Relaxed structures: YRhZn4

In YRhZn4, a fraction x of the Zn atoms was replaced by Cd. Every composition used one cell of 6 atoms with 4 of these sites, and the atoms and the lattice relaxed.

YRhZn4 (F-43m), relaxed in PBEsol (VASP):
{"group": "F-43m", "cell": {"a": 7.134}, "sites": [["Rh", "4c", 0.25, 0.25, 0.25], ["Y", "4a", 0, 0, 0], ["Zn", "16e", 0.1237, 0.1237, 0.6237]]}

YRhZn4 (F-43m), relaxed in SOGGA (VASP):
{"group": "F-43m", "cell": {"a": 7.109}, "sites": [["Rh", "4c", 0.25, 0.25, 0.25], ["Y", "4a", 0, 0, 0], ["Zn", "16e", 0.1237, 0.1237, 0.6237]]}

YRhZn4 (F-43m), relaxed in LDA (Quantum ESPRESSO):
{"group": "F-43m", "cell": {"a": 7.04}, "sites": [["Rh", "4c", 0.25, 0.25, 0.25], ["Y", "4a", 0, 0, 0], ["Zn", "16e", 0.1237, 0.1237, 0.6237]]}

YRhZn4 (F-43m), relaxed in CAM-B3LYP (VASP):
{"group": "F-43m", "cell": {"a": 7.202}, "sites": [["Rh", "4c", 0.25, 0.25, 0.25], ["Y", "4a", 0, 0, 0], ["Zn", "16e", 0.1234, 0.1234, 0.6234]]}

YRhZn3Cd (R3m), relaxed in SOGGA (VASP):
{"group": "R3m", "cell": {"a": 5.083, "c": 13.01}, "sites": [["Cd", "3a", 0, 0, 0.6257], ["Rh", "3a", 0, 0, 0.2369], ["Y", "3a", 0, 0, 0.0023], ["Zn", "9b", 0.0013, 0.5006, 0.1284]]}

YRhZn3Cd (R3m), relaxed in r2SCAN (GPAW):
{"group": "R3m", "cell": {"a": 5.134, "c": 13.221}, "sites": [["Cd", "3a", 0, 0, 0.6259], ["Rh", "3a", 0, 0, 0.2337], ["Y", "3a", 0, 0, 0.0029], ["Zn", "9b", 0.001, 0.5005, 0.1292]]}

YRhZn2Cd2 (Imm2), relaxed in SOGGA (VASP):
{"group": "Imm2", "cell": {"a": 5.173, "b": 5.432, "c": 7.379}, "sites": [["Cd", "4d", 0, 0.2484, 0.3755], ["Rh", "2b", 0, 0.5, 0.7617], ["Y", "2a", 0, 0, 0.9981], ["Zn", "4c", 0.2478, 0.5, 0.1196]]}

YRhZn2Cd2 (Imm2), relaxed in LDA (Quantum ESPRESSO):
{"group": "Imm2", "cell": {"a": 5.118, "b": 5.391, "c": 7.295}, "sites": [["Cd", "4d", 0, 0.2487, 0.6245], ["Rh", "2b", 0, 0.5, 0.2371], ["Y", "2a", 0, 0, 0.002], ["Zn", "4c", 0.2473, 0.5, 0.881]]}

YRhZn2Cd2 (Imm2), relaxed in r2SCAN (GPAW):
{"group": "Imm2", "cell": {"a": 5.234, "b": 5.495, "c": 7.46}, "sites": [["Cd", "4d", 0, 0.2483, 0.6245], ["Rh", "2b", 0, 0.5, 0.2364], ["Y", "2a", 0, 0, 0.0026], ["Zn", "4c", 0.2473, 0.5, 0.881]]}

YRhZn2Cd2 (Imm2), relaxed in CAM-B3LYP (VASP):
{"group": "Imm2", "cell": {"a": 5.24, "b": 5.5, "c": 7.469}, "sites": [["Cd", "4d", 0, 0.2482, 0.3758], ["Rh", "2b", 0, 0.5, 0.7635], ["Y", "2a", 0, 0, 0.9978], ["Zn", "4c", 0.2477, 0.5, 0.1186]]}

YRhZnCd3 (R3m), relaxed in SOGGA (VASP):
{"group": "R3m", "cell": {"a": 5.46, "c": 12.825}, "sites": [["Cd", "9b", 0.0028, 0.5014, 0.1246], ["Rh", "3a", 0, 0, 0.2509], ["Y", "3a", 0, 0, 0.0012], ["Zn", "3a", 0, 0, 0.624]]}

YRhZnCd3 (R3m), relaxed in r2SCAN (GPAW):
{"group": "R3m", "cell": {"a": 5.52, "c": 12.981}, "sites": [["Cd", "9b", 0.1682, 0.3364, 0.2087], ["Rh", "3a", 0, 0, 0.749], ["Y", "3a", 0, 0, 0.9989], ["Zn", "3a", 0, 0, 0.376]]}

YRhCd4 (F-43m), relaxed in SOGGA (VASP):
{"group": "F-43m", "cell": {"a": 7.769}, "sites": [["Cd", "16e", 0.1242, 0.1242, 0.6242], ["Rh", "4c", 0.25, 0.25, 0.25], ["Y", "4a", 0, 0, 0]]}

YRhCd4 (F-43m), relaxed in LDA (Quantum ESPRESSO):
{"group": "F-43m", "cell": {"a": 7.689}, "sites": [["Cd", "16e", 0.1242, 0.1242, 0.6242], ["Rh", "4c", 0.25, 0.25, 0.25], ["Y", "4a", 0, 0, 0]]}

YRhCd4 (F-43m), relaxed in r2SCAN (GPAW):
{"group": "F-43m", "cell": {"a": 7.857}, "sites": [["Cd", "16e", 0.1241, 0.1241, 0.6241], ["Rh", "4c", 0.25, 0.25, 0.25], ["Y", "4a", 0, 0, 0]]}

YRhCd4 (F-43m), relaxed in CAM-B3LYP (VASP):
{"group": "F-43m", "cell": {"a": 7.866}, "sites": [["Cd", "16e", 0.124, 0.124, 0.624], ["Rh", "4c", 0.25, 0.25, 0.25], ["Y", "4a", 0, 0, 0]]}
